Hexagonal Fe2GeSi from first principles

The starting structure is that of FeGe (P6/mmm), with half of the Ge replaced by Si in one ordered arrangement.

How was it computed?
We optimised the atoms and lattice with plane-wave PBEsol in VASP, keeping the symmetry. We then ran r2SCAN (VASP) on the result. For comparison we relaxed it with the machine-learned potential PET-OMat-S.

Computing times, on virtual CPUs of a shared server
Method | k-points | One run
PBEsol (VASP) | 7×7×4 | 2.1 min on 4 CPUs
r2SCAN (VASP) | 7×7×4 | 1.9 min on 12 CPUs
PET-OMat-S | n/a | under 1 s on 1 CPU
One run is the wall time to compute the 12-atom cell from scratch, at fixed geometry with those k-points, plus any analysis of its bands, orbitals and charges, which differs between methods.

The density of states is a broadened average over interpolated bands, and can be 20% or more from the value at the Fermi level itself. The spins were started parallel, and another order may lie lower.

Where are the atoms?
data_Fe2GeSi
_symmetry_space_group_name_H-M 'P-6m2'
_symmetry_Int_Tables_number 187
_cell_length_a 4.868
_cell_length_b 4.868
_cell_length_c 7.689
_cell_angle_alpha 90
_cell_angle_beta 90
_cell_angle_gamma 120
loop_
_atom_site_label
_atom_site_fract_x
_atom_site_fract_y
_atom_site_fract_z
Si1 0.3333 0.6667 0
Si2 0.6667 0.3333 0
Si3 0.3333 0.6667 0.5
Fe1 0.002 0.501 0.2466
Ge1 0 0 0.2461
Ge2 0.6667 0.3333 0.5

What does the calculation predict?
Formation energy (eV/atom): PBEsol gives −0.320, PET-OMat-S gives −0.235
Spin moment per atom (μB): PBEsol gives 0.57, r2SCAN gives 0.89
Volume per atom (Å³): PBEsol gives 13.15, PET-OMat-S gives 13.67
Bulk modulus (GPa): PET-OMat-S gives 161
Density of states within 0.4 eV of E_F (states/eV per atom): PBEsol gives 0.81, r2SCAN gives 0.60

It has no band gap in PBEsol, and the states at the Fermi level are mainly Fe d.

What is known of its stability?
At 0 K, PET-OMat-S finds no imaginary vibration in a supercell of 48 atoms.